Cubic HfS2O6 from first principles

HfS2O6 was derived from SnSe2O6 (Pa-3) by replacing Se by S, then replacing Sn by Hf.

Structure relaxed by PBE in the program Quantum ESPRESSO. Also run on that structure: LDA (VASP). Relaxed separately: the machine-learned potential MACE-MPA-0.

Computing times, on virtual CPUs of a shared server
Method | k-points | One run
PBE (Quantum ESPRESSO) | 3×3×3 | 4.5 min on 8 CPUs
LDA (VASP) | 3×3×3 | not given
TPSS (VASP) | 3×3×3 | not given
MACE-MPA-0 | n/a | 1 s on 1 CPU
One run is the wall time to compute the 36-atom cell from scratch, at fixed geometry with those k-points, plus any analysis of its bands, orbitals and charges, which differs between methods.

The formation energy's elemental references include the S8 molecule.

Property | Method and value
Band gap (eV) | PBE gives 4.10, LDA gives 3.86
Formation energy (eV/atom) | PBE gives −1.925, MACE-MPA-0 gives −2.086
Volume per atom (Å³) | PBE gives 16.66, MACE-MPA-0 gives 16.61
Bulk modulus (GPa) | MACE-MPA-0 gives 56
Harmonic-mean electron mass (m_e) | LDA gives 1.087
Harmonic-mean hole mass (m_e) | LDA gives 2.57

In PBE the gap is direct; the valence edge is mainly O p and S p; the conduction edge is mainly Hf d.

At 0 K, MACE-MPA-0 finds no imaginary vibration at the zone centre.

data_HfS2O6
_symmetry_space_group_name_H-M 'Pa-3'
_symmetry_Int_Tables_number 205
_cell_length_a 8.433
_cell_length_b 8.433
_cell_length_c 8.433
_cell_angle_alpha 90
_cell_angle_beta 90
_cell_angle_gamma 90
loop_
_atom_site_label
_atom_site_fract_x
_atom_site_fract_y
_atom_site_fract_z
O1 0.2205 0.4106 0.4349
S1 0.3092 0.3092 0.3092
Hf1 0 0 0

Hf has 6 O at 2.08 Å; S has 3 O at 1.55 Å.